Relaxed structures: YTaO4

Biaxial strain was applied to YTaO4 in the (001) plane. Positive strain is tensile. The atoms and the rest of the lattice relaxed, so that the only stress is the imposed one.

YTaO4 (P2/c), -0.8% biaxial strain in the (001) plane, relaxed in PBE (VASP):
{"group": "P2/c", "cell": {"a": 5.107, "b": 5.495, "c": 5.363, "beta": 96.45}, "sites": [["O", "4g", 0.2498, 0.0846, 0.5995], ["O", "4g", 0.2673, 0.4355, 0.9943], ["Ta", "2f", 0.5, 0.3068, 0.75], ["Y", "2e", 0, 0.2323, 0.25]]}

YTaO4 (P2/c), -0.8% biaxial strain in the (001) plane, relaxed in PBEsol (CP2K):
{"group": "P2/c", "cell": {"a": 5.058, "b": 5.367, "c": 5.306, "beta": 96.76}, "sites": [["O", "4g", 0.2511, 0.0799, 0.6002], ["O", "4g", 0.2662, 0.4402, 0.9888], ["Ta", "2f", 0.5, 0.3053, 0.75], ["Y", "2e", 0, 0.2355, 0.25]]}

YTaO4 (P2/c), +0.8% biaxial strain in the (001) plane, relaxed in PBE (VASP):
{"group": "P2/c", "cell": {"a": 5.189, "b": 5.584, "c": 5.308, "beta": 96.4}, "sites": [["O", "4g", 0.2487, 0.0918, 0.6015], ["O", "4g", 0.273, 0.4298, 0.0046], ["Ta", "2f", 0.5, 0.3096, 0.75], ["Y", "2e", 0, 0.2294, 0.25]]}

YTaO4 (P2/c), +0.8% biaxial strain in the (001) plane, relaxed in PBEsol (CP2K):
{"group": "P2/c", "cell": {"a": 5.14, "b": 5.454, "c": 5.25, "beta": 96.93}, "sites": [["O", "4g", 0.25, 0.0857, 0.603], ["O", "4g", 0.2702, 0.4374, 0.9957], ["Ta", "2f", 0.5, 0.3077, 0.75], ["Y", "2e", 0, 0.2344, 0.25]]}

YTaO4 (P2/c), +1.6% biaxial strain in the (001) plane, relaxed in PBE (VASP):
{"group": "P2/c", "cell": {"a": 5.23, "b": 5.628, "c": 5.281, "beta": 96.23}, "sites": [["O", "4g", 0.2481, 0.0959, 0.6024], ["O", "4g", 0.2765, 0.4262, 0.0109], ["Ta", "2f", 0.5, 0.311, 0.75], ["Y", "2e", 0, 0.2271, 0.25]]}

YTaO4 (P2/c), +1.6% biaxial strain in the (001) plane, relaxed in PBEsol (CP2K):
{"group": "P2/c", "cell": {"a": 5.181, "b": 5.497, "c": 5.224, "beta": 96.95}, "sites": [["O", "4g", 0.2497, 0.089, 0.6036], ["O", "4g", 0.2724, 0.4349, 0.9995], ["Ta", "2f", 0.5, 0.3087, 0.75], ["Y", "2e", 0, 0.2337, 0.25]]}

YTaO4 (P2/c), +1.6% biaxial strain in the (001) plane, other dimensions held, relaxed in PBE (VASP):
{"group": "P2/c", "cell": {"a": 5.23, "b": 5.628, "c": 5.336, "beta": 96.56}, "sites": [["O", "4g", 0.2476, 0.0971, 0.6037], ["O", "4g", 0.277, 0.4251, 0.0107], ["Ta", "2f", 0.5, 0.3128, 0.75], ["Y", "2e", 0, 0.226, 0.25]]}

YTaO4 (P2/c), +1.6% biaxial strain in the (001) plane, other dimensions held, relaxed in PBEsol (CP2K):
{"group": "P2/c", "cell": {"a": 5.181, "b": 5.497, "c": 5.28, "beta": 96.99}, "sites": [["O", "4g", 0.2497, 0.09, 0.6041], ["O", "4g", 0.2726, 0.434, 0.9993], ["Ta", "2f", 0.5, 0.3097, 0.75], ["Y", "2e", 0, 0.2329, 0.25]]}
